Relaxed structures: Ba3LaSn2O9

In Ba3LaSn2O9, one Sn atom in 4 was replaced by Al, Ga or In. All runs used one cell of 30 atoms, in which the atoms and the lattice relaxed.

Ba3LaSn2O9 (P-3m1), relaxed in r2SCAN:
{"group": "P-3m1", "cell": {"a": 6.043, "c": 7.535}, "sites": [["Ba", "1a", 0, 0, 0], ["Ba", "2d", "1/3", "2/3", 0.3199], ["La", "1b", 0, 0, 0.5], ["O", "3e", 0, 0.5, 0], ["O", "6i", 0.1751, 0.3503, 0.6889], ["Sn", "2d", "1/3", "2/3", 0.8436]]}

Ba3LaSn2O9 (P-3m1), relaxed in PBEsol:
{"group": "P-3m1", "cell": {"a": 6.012, "c": 7.513}, "sites": [["Ba", "1a", 0, 0, 0], ["Ba", "2d", "1/3", "2/3", 0.3163], ["La", "1b", 0, 0, 0.5], ["O", "3e", 0, 0.5, 0], ["O", "6i", 0.1737, 0.3474, 0.6884], ["Sn", "2d", "1/3", "2/3", 0.8422]]}

Ba3LaSn2O9 (P-3m1), relaxed in r2SCAN+SOC:
{"group": "P-3m1", "cell": {"a": 6.041, "c": 7.526}, "sites": [["Ba", "1a", 0, 0, 0], ["Ba", "2d", "1/3", "2/3", 0.3204], ["La", "1b", 0, 0, 0.5], ["O", "3e", 0, 0.5, 0], ["O", "6i", 0.1751, 0.3503, 0.6885], ["Sn", "2d", "1/3", "2/3", 0.8436]]}

Ba3LaSn2O9 (P-3m1), relaxed in HSE06:
{"group": "P-3m1", "cell": {"a": 6.025, "c": 7.517}, "sites": [["Ba", "1a", 0, 0, 0], ["Ba", "2d", "1/3", "2/3", 0.6837], ["La", "1b", 0, 0, 0.5], ["O", "3e", 0, 0.5, 0], ["O", "6i", 0.1746, 0.3491, 0.3111], ["Sn", "2d", "1/3", "2/3", 0.1574]]}

Al substituting for Sn in Ba3LaSn2O9 (P-3m1), 1 in 4, relaxed in r2SCAN:
30
Lattice="5.9833 0 0 -2.9917 5.1817 0 0 0 14.9678" pbc="T T T"
Ba 0 0 0.025
O 2.992 0.002 0.035
O 1.497 2.59 0.035
O 4.486 2.59 0.035
Sn 2.992 1.727 1.218
O 1.573 0.908 2.413
O 4.411 0.908 2.413
O 2.992 3.366 2.413
Ba 0 3.454 2.445
La 0 0 3.835
Ba 2.992 1.727 5.07
O 0 1.913 5.23
O -1.335 4.225 5.23
O 1.335 4.225 5.23
Al 0 3.454 6.278
O -1.447 2.619 7.395
O 1.447 2.619 7.395
O 0 5.125 7.395
Ba 0 0 7.465
Sn 2.992 1.727 8.551
O 1.56 0.901 9.718
O 4.423 0.901 9.718
O 2.992 3.38 9.718
Ba 0 3.454 9.752
La 0 0 11.2
Ba 2.992 1.727 12.62
O 0 1.803 12.645
O -1.431 4.28 12.645
O 1.431 4.28 12.645
Sn 0 3.454 13.812

Al substituting for Sn in Ba3LaSn2O9 (P-3m1), 1 in 4, relaxed in PBEsol:
30
Lattice="5.9488 0 0 -2.9744 5.1518 0 0 0 14.9121" pbc="T T T"
Ba 0 0 0.027
O 2.974 0.003 0.038
O 1.49 2.574 0.038
O 4.459 2.574 0.038
Sn 2.974 1.717 1.227
O 1.554 0.897 2.42
O 4.394 0.897 2.42
Ba 0 3.435 2.441
O 2.974 3.357 2.42
La 0 0 3.835
Ba 2.974 1.717 5.059
O 0 1.891 5.199
O -1.337 4.206 5.199
O 1.337 4.206 5.199
Al 0 3.435 6.25
Ba 0 0 7.431
O -1.434 2.607 7.36
O 1.434 2.607 7.36
O 0 5.09 7.36
Sn 2.974 1.717 8.516
O 1.538 0.888 9.678
O 4.411 0.888 9.678
Ba 0 3.435 9.677
O 2.974 3.376 9.678
La 0 0 11.154
Ba 2.974 1.717 12.607
O 0 1.775 12.598
O -1.437 4.264 12.598
O 1.437 4.264 12.598
Sn 0 3.435 13.755

Al substituting for Sn in Ba3LaSn2O9 (P-3m1), 1 in 4, relaxed in r2SCAN+SOC:
30
Lattice="5.9823 0 0 -2.9911 5.1808 0 0 0 14.9526" pbc="T T T"
Ba 0 0 0.025
O 2.991 0.002 0.034
O 1.497 2.59 0.034
O 4.485 2.59 0.034
Sn 2.991 1.727 1.216
O 1.572 0.908 2.412
O 4.41 0.908 2.412
O 2.991 3.365 2.412
Ba 0 3.454 2.447
La 0 0 3.832
Ba 2.991 1.727 5.064
O 0 1.911 5.223
O -1.336 4.225 5.223
O 1.336 4.225 5.223
Al 0 3.454 6.272
O -1.447 2.619 7.389
O 1.447 2.619 7.389
O 0 5.124 7.389
Ba 0 0 7.457
Sn 2.991 1.727 8.543
O 1.56 0.901 9.711
O 4.422 0.901 9.711
O 2.991 3.379 9.711
Ba 0 3.454 9.745
La 0 0 11.189
Ba 2.991 1.727 12.602
O 0 1.803 12.629
O -1.43 4.279 12.629
O 1.43 4.279 12.629
Sn 0 3.454 13.798

Al substituting for Sn in Ba3LaSn2O9 (P-3m1), 1 in 4, relaxed in HSE06:
30
Lattice="5.9679 0 0 -2.9839 5.1683 0 0 0 14.9853" pbc="T T T"
Ba 0 0 -0.001
O -1.491 2.584 0.038
O 1.491 2.584 0.038
O 0 5.168 0.038
Sn 2.984 1.723 1.228
Ba 0 3.446 2.338
O 1.57 0.906 2.426
O 4.398 0.906 2.426
O 2.984 3.356 2.426
La 0 0 3.819
Ba 2.984 1.723 5.073
O 0 1.905 5.261
O -1.334 4.216 5.261
O 1.334 4.216 5.261
Al 0 3.446 6.299
O -1.448 2.61 7.401
O 1.448 2.61 7.401
O 0 5.117 7.401
Ba 0 0 7.507
Sn 2.984 1.723 8.576
O 1.546 0.892 9.709
O 4.422 0.892 9.709
O 2.984 3.384 9.709
Ba 0 3.446 9.78
La 0 0 11.22
Ba 2.984 1.723 12.703
O 0 1.794 12.652
O -1.43 4.271 12.652
O 1.43 4.271 12.652
Sn 0 3.446 13.809

Ga substituting for Sn in Ba3LaSn2O9 (P-3m1), 1 in 4, relaxed in r2SCAN:
30
Lattice="6.0059 0 0 -3.0029 5.2012 0 0 0 14.9732" pbc="T T T"
Ba 0 0 0.022
O 3.003 0.004 0.029
O 1.505 2.599 0.029
O 4.501 2.599 0.029
Sn 3.003 1.734 1.204
O 1.578 0.911 2.39
O 4.428 0.911 2.39
O 3.003 3.38 2.39
Ba 0 3.467 2.479
La 0 0 3.81
Ba 3.003 1.734 5.103
O 0 1.871 5.177
O -1.383 4.266 5.177
O 1.383 4.266 5.177
Ga 0 3.467 6.273
O -1.481 2.612 7.431
O 1.481 2.612 7.431
O 0 5.178 7.431
Ba 0 0 7.45
Sn 3.003 1.734 8.593
Ba 0 3.467 9.737
O 1.57 0.906 9.761
O 4.436 0.906 9.761
O 3.003 3.388 9.761
La 0 0 11.216
Ba 3.003 1.734 12.602
O 0 1.81 12.661
O -1.436 4.296 12.661
O 1.436 4.296 12.661
Sn 0 3.467 13.821

Ga substituting for Sn in Ba3LaSn2O9 (P-3m1), 1 in 4, relaxed in PBEsol:
30
Lattice="5.9716 0 0 -2.9858 5.1715 0 0 0 14.9118" pbc="T T T"
Ba 0 0 0.023
O 2.986 0.005 0.033
O 1.497 2.583 0.033
O 4.474 2.583 0.033
Sn 2.986 1.724 1.214
O 1.558 0.9 2.397
O 4.413 0.9 2.397
O 2.986 3.372 2.397
Ba 0 3.448 2.476
La 0 0 3.803
Ba 2.986 1.724 5.092
O 0 1.851 5.14
O -1.383 4.246 5.14
O 1.383 4.246 5.14
Ga 0 3.448 6.24
Ba 0 0 7.417
O -1.468 2.6 7.391
O 1.468 2.6 7.391
O 0 5.143 7.391
Sn 2.986 1.724 8.556
O 1.547 0.893 9.718
O 4.424 0.893 9.718
Ba 0 3.448 9.658
O 2.986 3.385 9.718
La 0 0 11.167
Ba 2.986 1.724 12.582
O 0 1.782 12.611
O -1.442 4.28 12.611
O 1.442 4.28 12.611
Sn 0 3.448 13.76

Ga substituting for Sn in Ba3LaSn2O9 (P-3m1), 1 in 4, relaxed in r2SCAN+SOC:
30
Lattice="6.0032 0 0 -3.0016 5.1989 0 0 0 14.9526" pbc="T T T"
Ba 0 0 0.022
O 3.002 0.004 0.03
O 1.504 2.598 0.03
O 4.499 2.598 0.03
Sn 3.002 1.733 1.203
O 1.577 0.91 2.391
O 4.427 0.91 2.391
O 3.002 3.378 2.391
Ba 0 3.466 2.482
La 0 0 3.807
Ba 3.002 1.733 5.092
O 0 1.869 5.163
O -1.383 4.264 5.163
O 1.383 4.264 5.163
Ga 0 3.466 6.265
Ba 0 0 7.44
O -1.48 2.611 7.42
O 1.48 2.611 7.42
O 0 5.175 7.42
Sn 3.002 1.733 8.58
Ba 0 3.466 9.727
O 1.569 0.906 9.75
O 4.434 0.906 9.75
O 3.002 3.387 9.75
La 0 0 11.201
Ba 3.002 1.733 12.579
O 0 1.809 12.641
O -1.435 4.295 12.641
O 1.435 4.295 12.641
Sn 0 3.466 13.802

Ga substituting for Sn in Ba3LaSn2O9 (P-3m1), 1 in 4, relaxed in HSE06:
30
Lattice="5.9961 0 0 -2.9981 5.1928 0 0 0 14.8996" pbc="T T T"
Ba 0 0 0.007
O 2.998 0.002 0.035
O 1.501 2.595 0.035
O 4.495 2.595 0.035
Sn 2.998 1.731 1.207
O 1.578 0.911 2.405
O 4.418 0.911 2.405
O 2.998 3.37 2.405
Ba 0 3.462 2.401
La 0 0 3.798
Ba 2.998 1.731 5.064
O 0 1.843 5.173
O -1.402 4.271 5.173
O 1.402 4.271 5.173
Ga 0 3.462 6.227
Ba 0 0 7.423
O -1.483 2.606 7.386
O 1.483 2.606 7.386
O 0 5.174 7.386
Sn 2.998 1.731 8.556
O 1.559 0.9 9.694
O 4.438 0.9 9.694
O 2.998 3.393 9.694
Ba 0 3.462 9.697
La 0 0 11.162
Ba 2.998 1.731 12.588
O 0 1.804 12.584
O -1.436 4.291 12.584
O 1.436 4.291 12.584
Sn 0 3.462 13.737

In substituting for Sn in Ba3LaSn2O9 (P-3m1), 1 in 4, relaxed in r2SCAN:
30
Lattice="6.0561 0 0 -3.028 5.2447 0 0 0 15.0419" pbc="T T T"
O 3.028 0.004 0.006
O 1.518 2.62 0.006
O 4.538 2.62 0.006
Sn 3.028 1.748 1.168
O 1.588 0.917 2.336
O 4.468 0.917 2.336
O 3.028 3.411 2.336
Ba 0 3.496 2.468
La 0 0 3.737
O 0 1.811 5.093
O -1.46 4.339 5.093
O 1.46 4.339 5.093
Ba 3.028 1.748 5.154
In 0 3.496 6.346
Ba 0 0 7.51
O 3.028 0.038 7.544
O 1.547 2.603 7.544
O 4.509 2.603 7.544
Sn 3.028 1.748 8.718
O 1.592 0.919 9.89
O 4.464 0.919 9.89
O 3.028 3.407 9.89
Ba 0 3.496 9.883
La 0 0 11.295
Ba 3.028 1.748 12.623
O 0 1.834 12.721
O -1.44 4.328 12.721
O 1.44 4.328 12.721
Sn 0 3.496 13.877
Ba 0 0 15.037

In substituting for Sn in Ba3LaSn2O9 (P-3m1), 1 in 4, relaxed in PBEsol:
30
Lattice="6.0238 0 0 -3.0119 5.2168 0 0 0 14.9859" pbc="T T T"
O 3.012 0.005 0.008
O 1.51 2.606 0.008
O 4.513 2.606 0.008
Sn 3.012 1.739 1.175
O 1.567 0.905 2.335
O 4.457 0.905 2.335
O 3.012 3.408 2.335
Ba 0 3.478 2.453
La 0 0 3.727
O 0 1.794 5.064
O -1.458 4.32 5.064
O 1.458 4.32 5.064
Ba 3.012 1.739 5.159
In 0 3.478 6.311
Ba 0 0 7.486
O 3.012 0.034 7.511
O 1.535 2.592 7.511
O 4.489 2.592 7.511
Sn 3.012 1.739 8.691
Ba 0 3.478 9.811
O 1.57 0.907 9.854
O 4.454 0.907 9.854
O 3.012 3.404 9.854
La 0 0 11.254
Ba 3.012 1.739 12.6
O 0 1.808 12.673
O -1.446 4.313 12.673
O 1.446 4.313 12.673
Sn 0 3.478 13.819
Ba 0 0 14.981

In substituting for Sn in Ba3LaSn2O9 (P-3m1), 1 in 4, relaxed in r2SCAN+SOC:
30
Lattice="6.0528 0 0 -3.0264 5.2419 0 0 0 15.026" pbc="T T T"
O 3.026 0.004 0.009
O 1.517 2.619 0.009
O 4.536 2.619 0.009
Sn 3.026 1.747 1.168
O 1.587 0.916 2.339
O 4.466 0.916 2.339
O 3.026 3.41 2.339
Ba 0 3.495 2.465
La 0 0 3.734
Ba 3.026 1.747 5.145
O 0 1.809 5.082
O -1.46 4.337 5.082
O 1.46 4.337 5.082
In 0 3.495 6.339
Ba 0 0 7.504
O 3.026 0.038 7.534
O 1.546 2.602 7.534
O 4.507 2.602 7.534
Sn 3.026 1.747 8.707
O 1.591 0.918 9.882
O 4.462 0.918 9.882
O 3.026 3.405 9.882
Ba 0 3.495 9.874
La 0 0 11.284
Ba 3.026 1.747 12.606
O 0 1.832 12.706
O -1.44 4.326 12.706
O 1.44 4.326 12.706
Sn 0 3.495 13.863
Ba 0 0 15.02

In substituting for Sn in Ba3LaSn2O9 (P-3m1), 1 in 4, relaxed in HSE06:
30
Lattice="6.0319 0 0 -3.016 5.2238 0 0 0 14.9875" pbc="T T T"
O 3.016 0.002 0.031
O 1.509 2.611 0.031
O 4.522 2.611 0.031
Sn 3.016 1.741 1.176
O 1.579 0.912 2.364
O 4.453 0.912 2.364
O 3.016 3.4 2.364
Ba 0 3.483 2.401
La 0 0 3.717
Ba 3.016 1.741 5.147
O 0 1.802 5.059
O -1.456 4.323 5.059
O 1.456 4.323 5.059
In 0 3.483 6.317
Ba 0 0 7.533
O 3.016 0.036 7.49
O 1.539 2.594 7.49
O 4.493 2.594 7.49
Sn 3.016 1.741 8.692
O 1.573 0.908 9.827
O 4.459 0.908 9.827
O 3.016 3.408 9.827
Ba 0 3.483 9.844
La 0 0 11.255
Ba 3.016 1.741 12.613
O 0 1.816 12.683
O -1.443 4.316 12.683
O 1.443 4.316 12.683
Sn 0 3.483 13.816
Ba 0 0 14.95
